ZrTiIr6 (Fm-3m)

This crystal was derived from TiIr3 (Pm-3m) by making a 1 + 1 superlattice of Ti and Zr (111) planes.

Structure relaxed by r2SCAN in the program VASP. Also run on that structure: RPA@r2SCAN (VASP). Relaxed separately: PBEsol (VASP) and the machine-learned potential MACE-MPA-0.

Computing times, on virtual CPUs of a shared Intel Xeon server
Method | k-points | One run
r2SCAN (VASP) | 9×9×9 | not given
r2SCAN (GPAW) | 9×9×9 | 9.8 min on 8 CPUs
PBEsol (VASP) | 9×9×9 | not given
revTPSS (VASP) | 9×9×9 | not given
RPA@r2SCAN (VASP) | n/a | not given
MACE-MPA-0 | n/a | under 1 s on 1 CPU
PBEsol+DMFT (w2dynamics) | 12×12×12 | not given
One run is the wall time to compute the 8-atom cell from scratch, at fixed geometry with those k-points, plus any analysis of its bands, orbitals and charges, which differs between methods. The RPA's time for a cell covers about twenty starts of its program, on the primitive cell and several k-meshes, which count as one run. DMFT's k-points and times are for primitive cells, which can have fewer atoms, and one run covers its bands and all the iterations of its loop.

The RPA's numerical error is about 5 meV per atom in a crystal with a clear gap and 15 in one without, or at times three times that, so it doesn't resolve smaller differences. The density of states is a broadened average over interpolated bands, and can be 20% or more from the value at the Fermi level itself. The k-mesh alone can make changes of about 3% in the density of states, so its trend here is hardly resolved.

The crystal is cubic, Fm-3m (No. 225), with a = 7.821 Å. Its sites are Zr 4a (0, 0, 0); Ti 4b (0, 0, 1/2); Ir 24d (0, 1/4, 1/4).

At 0 K, MACE-MPA-0 finds no imaginary vibration in a supercell of 64 atoms.

Formation energy (eV/atom): r2SCAN gives −0.785, PBEsol gives −0.719, RPA@r2SCAN gives −0.773, MACE-MPA-0 gives −0.688
Volume per atom (Å³): r2SCAN gives 14.95, PBEsol gives 14.68, MACE-MPA-0 gives 15.27
Bulk modulus (GPa): MACE-MPA-0 gives 289
Density of states within 0.4 eV of E_F (states/eV per atom): r2SCAN gives 0.71, PBEsol gives 0.73

It has no band gap in r2SCAN, and the states at the Fermi level are mainly Ir d. Dynamical mean-field theory (PBEsol+DMFT in w2dynamics; U = 3.7 eV and J = 0.57 eV on Ti d) describes the paramagnet at 600 K. Such results depend on U and J. The paramagnet is a Fermi liquid. It has a mass enhancement of 1.0 and no large unscreened d moment.